Relaxed structures: La6SnP2Se3

One point defect at a time was put into La6SnP2Se3: P vacancy; Se interstitial. The perfect cell has 36 atoms. Its lattice was held, and the atoms relaxed.

A neutral P vacancy in La6SnP2Se3 (P-1), 36-atom cell, relaxed in r2SCAN:
35
Lattice="2.0253 -4.3702 -8.534 -9.5384 -6.5529 0.0012 -9.5424 6.5588 -0.0004" pbc="T T T"
La -4.493 -6.543 -7.699
La -14.026 -4.366 -7.691
La -4.485 -2.19 -7.709
Se -11.018 -4.367 -7.077
Se -1.481 -2.176 -7.109
Se -11.026 -0.003 -7.091
La -7.944 -8.734 -6.334
La -7.946 -4.365 -6.333
La -7.942 -0.001 -6.334
P -4.976 -4.37 -5.663
P -14.508 -2.189 -5.646
P -4.968 0.012 -5.65
La -11.626 -2.104 -4.953
La -11.629 -6.635 -4.949
La -2.106 -4.364 -4.895
Se -8.537 -6.548 -4.269
Se -8.538 -2.186 -4.271
Se -8.513 2.19 -4.271
La -5.489 2.186 -3.663
La -5.415 -2.182 -3.642
La -14.952 0.002 -3.643
P -2.544 -2.172 -2.866
P -12.085 -0.007 -2.873
La -8.98 -4.367 -2.179
La -9.103 0.002 -2.211
La -9.112 4.374 -2.205
Se -6.034 0.01 -1.45
Se -6.033 -4.368 -1.437
Se -15.572 -2.191 -1.446
La -12.574 2.185 -0.835
La -12.594 -2.076 -0.746
La -3.054 -0.099 -0.742
Sn -9.555 -6.539 -0.019
Sn -9.558 -2.196 -0.021
Sn -9.54 2.187 -0.005

A neutral P vacancy in La6SnP2Se3 (P-1), 36-atom cell, relaxed in PBEsol:
35
Lattice="1.9778 -4.2973 -8.4129 -9.3845 -6.4431 -0.0157 -9.3892 6.4498 -0.0173" pbc="T T T"
La -4.409 -6.435 -7.602
La -13.79 -4.293 -7.614
La -4.399 -2.153 -7.614
Se -10.837 -4.294 -7.003
Se -1.451 -2.139 -7.015
Se -10.844 -0.003 -7.014
La -7.829 -8.588 -6.234
La -7.834 -4.293 -6.233
La -7.829 0.001 -6.236
P -4.904 -4.297 -5.598
P -14.285 -2.153 -5.597
P -4.899 0.012 -5.584
La -11.436 -6.523 -4.913
La -11.434 -2.07 -4.913
La -2.067 -4.29 -4.84
Se -8.405 -6.441 -4.225
Se -8.407 -2.147 -4.228
Se -8.38 2.154 -4.225
La -5.348 -2.145 -3.594
La -14.731 0.003 -3.61
La -5.419 2.15 -3.611
P -11.894 -0.006 -2.851
P -2.508 -2.135 -2.825
La -8.838 -4.293 -2.195
La -8.956 0.002 -2.222
La -8.966 4.303 -2.217
Se -5.957 -4.295 -1.426
Se -15.344 -2.152 -1.45
Se -5.959 0.007 -1.437
La -12.419 -2.042 -0.756
La -12.399 2.148 -0.84
La -3.032 -0.093 -0.736
Sn -9.401 -6.428 -0.036
Sn -9.403 -2.159 -0.038
Sn -9.387 2.151 -0.022

A neutral Se interstitial in La6SnP2Se3 (P-1), 36-atom cell, relaxed in r2SCAN:
37
Lattice="2.0253 -4.3702 -8.534 -9.5384 -6.5529 0.0012 -9.5424 6.5588 -0.0004" pbc="T T T"
Sn -7.483 -6.59 -8.504
Sn -7.47 -2.242 -8.488
La -13.812 -4.373 -7.853
La -4.436 -2.359 -7.766
La -4.443 -6.607 -7.68
Se -10.913 -4.449 -7.058
Se -1.471 -2.236 -7.084
Se -10.999 -0.04 -7.088
La -8.014 -8.687 -6.262
La -7.9 -4.423 -6.291
La -8.044 -0.103 -6.288
P -6.48 2.181 -6.338
P -4.938 -4.426 -5.65
P -14.349 -2.056 -5.639
Se -4.767 -0.292 -5.639
La -2.075 -4.424 -4.858
La -11.596 -2.235 -4.877
La -11.484 -6.624 -4.805
Se -8.458 -6.565 -4.171
Se -8.468 -2.25 -4.219
Se -8.699 2.124 -4.124
La -5.421 2.175 -3.726
La -5.361 -2.328 -3.563
La -14.904 -0.064 -3.635
P -12.06 -4.431 -2.87
P -2.498 -2.25 -2.823
P -12.045 -0.052 -2.833
La -9.077 -4.373 -2.179
La -9.085 -0.059 -2.164
La -9.071 4.288 -2.17
Se -15.524 -2.292 -1.46
Se -6.003 -0.056 -1.494
Se -5.985 -4.409 -1.439
La -12.522 -2.246 -0.831
La -3.035 -0.056 -0.823
La -12.519 2.127 -0.796
Sn -9.553 6.52 -0.04

A neutral Se interstitial in La6SnP2Se3 (P-1), 36-atom cell, relaxed in PBEsol (doubtful: this method may have relaxed the cell to another structure than the given one):
37
Lattice="1.9778 -4.2973 -8.4129 -9.3845 -6.4431 -0.0157 -9.3892 6.4498 -0.0173" pbc="T T T"
Sn -7.373 -6.478 -8.379
Sn -7.383 -2.171 -8.37
La -13.515 -4.397 -7.836
La -4.376 -2.34 -7.665
La -4.354 -6.525 -7.588
Se -10.7 -4.377 -6.989
Se -1.492 -2.206 -7.003
Se -10.788 -0.056 -7.004
La -7.791 -4.323 -6.181
P -15.597 -4.026 -6.238
La -7.835 -0.015 -6.174
La -8.027 -8.498 -6.144
P -4.875 -4.381 -5.589
P -14.233 -2.156 -5.639
Se -4.755 -0.253 -5.601
La -11.422 -2.223 -4.861
La -11.325 -6.514 -4.785
La -2.05 -4.374 -4.812
Se -8.351 -2.167 -4.192
Se -8.347 -6.425 -4.106
Se -8.538 2.104 -4.098
La -14.7 -0.093 -3.624
La -5.34 2.062 -3.585
La -5.297 -2.298 -3.528
P -11.866 -4.371 -2.839
P -2.463 -2.21 -2.795
P -11.866 -0.072 -2.827
La -8.942 -4.274 -2.199
La -8.951 -0.052 -2.165
La -8.928 4.243 -2.161
Se -15.295 -2.297 -1.49
Se -5.924 -0.108 -1.453
Se -5.907 -4.365 -1.445
La -12.346 -2.217 -0.847
La -2.988 -0.064 -0.789
La -12.341 2.089 -0.821
Sn -18.732 0.013 -0.036
